Computed properties of Ti4TaRu3Al2 (P4mm)

The starting structure is that of TiRu (Pm-3m), with 2/5 of the Ru replaced by Al and 1/5 of the Ti replaced by Ta in one ordered arrangement.

The geometry is from r2SCAN (our DFT code, 500 eV cutoff) under symmetry constraints. Single-point runs followed with the hybrid HSE06 (our DFT code). Values from PBEsol (our DFT code) and the machine-learned potential PET-MAD-S 1.6 follow a separate relaxation.

Computing times, on virtual CPUs of a shared AMD EPYC server
Method | k-points | One run
r2SCAN (our DFT code) | 11×11×2 | 89 s on 1 CPU
r2SCAN (VASP) | 11×11×2 | not given
PBEsol (our DFT code) | 11×11×2 | 56 s on 1 CPU
HSE06 (our DFT code) | 10×10×2 | 2.6 min on 6 CPUs
PET-MAD-S 1.6 | n/a | under 1 s on 1 CPU
One run is the wall time to compute the 10-atom cell from scratch, at fixed geometry with those k-points, plus any analysis of its bands, orbitals and charges, which differs between methods.

HSE06 tends to make a metal's bands too wide and its moments too large, so a GGA is often nearer to measurement. The density of states is a broadened average over interpolated bands, and can be 20% or more from the value at the Fermi level itself.

The crystal is tetragonal (P4mm). Its primitive cell in extended XYZ format, in Å:
10
Lattice="3.0462 0 0 0 -3.0462 0 0 0 -16.4786" pbc="T T T"
Al 1.523 -1.523 -8.296
Al 1.523 -1.523 -1.689
Ti 0 0 -13.088
Ti 0 0 -10.039
Ti 0 0 -6.545
Ti 0 0 -3.528
Ru 1.523 -1.523 -14.568
Ru 1.523 -1.523 -11.516
Ru 1.523 -1.523 -5.081
Ta 0 0 -16.284

At 0 K, PBEsol finds no imaginary vibration at the zone centre.

Property | r2SCAN | HSE06 | PBEsol | PET-MAD-S 1.6
Formation energy (eV/atom) | −0.532 | n/a | −0.479 | −0.542
Volume per atom (Å³) | 15.29 | n/a | 15.06 | 15.17
Bulk modulus (GPa) | n/a | n/a | 168 | 156
Density of states at E_F (states/eV per atom) | 0.93 | 0.73 | 0.94 | n/a
Shear modulus (GPa) | n/a | n/a | 67 | 64
Debye temperature from elasticity (K) | n/a | n/a | 390 | 381
Highest phonon at Γ (cm⁻¹) | n/a | n/a | 340 | 327

It has no band gap in r2SCAN. It has none in HSE06 either.